Orthorhombic LuMnIn2Ga2 from first principles

The starting structure is that of LuNiGa4 (Cmcm), with Ni replaced by Mn, and the Ga on one of its sites replaced by In.

Method
VASP relaxed the atoms and the lattice in PBE, with PBE PAW potentials (Mn_pv, Ga_d, In_d, Lu_3), a 520 eV cutoff, Gaussian smearing of 0.1 eV and 6×6×4 k-points along the computed cell's own vectors. The spins are collinear and spin–orbit coupling is left out, so no moment has an orbital part. An atom's moment is the part within a sphere round it, so the atoms' moments needn't add up to the cell's. In a test, such moments on V to Ni lay typically 0.2 to 0.4 μB from measured ordered moments. In a test, a search of spin orders like the one below ended with antiparallel spins for three in four known antiferromagnets, and with parallel ones for seven in eight ferromagnets.

Computing times, on virtual CPUs of a shared server
Method | k-points | Work | Runs | Total CPU time
PBE (VASP) | 6×6×4 | 1 cell of 12 atoms, relaxed | 6 | 9.4 h
A total includes any relaxation, mostly from another method's geometry, and further runs for band edges, spin states, other properties or references, whose cells and meshes can differ.

A machine-learned potential finds that the relaxed structure, once disturbed, distorts and gains about 63 meV per atom or more. The atoms moved far, or the cell changed much in shape, as it relaxed. So its bonds may not be those of the starting structure. The PBE formation energy is against the pure elements, each relaxed by the same method, and has no fitted corrections. In a test on known compounds, such values lay typically 0.05 eV per atom from measured enthalpies, and over 0.18 in one case of ten. It doesn't show whether the crystal is stable against other compounds.

Structure
The crystal is orthorhombic (Cmcm). Its 12-atom cell in JSON:
{"lattice_angstrom": [[2.2033, -9.3587, 0.0], [2.2033, 9.3587, 0.0], [0.0, 0.0, 6.1199]], "species": ["Mn", "Mn", "Ga", "Ga", "Ga", "Ga", "In", "In", "In", "In", "Lu", "Lu"], "fractional": [[0.2074, 0.7926, 0.25], [0.7926, 0.2074, 0.75], [0.5, 0.5, 0.5], [0.5, 0.5, 0.0], [0.0752, 0.9248, 0.25], [0.9248, 0.0752, 0.75], [0.6714, 0.3286, 0.497], [0.3286, 0.6714, 0.503], [0.6714, 0.3286, 0.003], [0.3286, 0.6714, 0.997], [0.9212, 0.0788, 0.25], [0.0788, 0.9212, 0.75]]}

Spin moments in μB, in the same order of atoms:
PBE: 3.26 3.26 0.00 0.00 −0.04 −0.04 −0.06 −0.06 −0.06 −0.06 −0.06 −0.06

Results
Property | Method and value
Net spin moment of the 12-atom cell | PBE gives 6.27 μB
Formation energy | PBE gives −0.112 eV/atom
Volume | PBE gives 21.03 Å³ per atom

In PBE the state given has parallel spins, and no gap or one of under 0.1 eV. Its spins started with sizes of 4 μB on Mn. The crystal was first relaxed from a start with parallel spins, and two other patterns of signs were then tried at that geometry. The first state is the one given. The nearest other had antiparallel spins that cancel, and lay 1 meV per atom of Mn above it. So small a difference leaves the true order open. The relaxation kept the symmetry of the atoms and their starting spins. Any distortions of under 0.02 Å were then averaged out.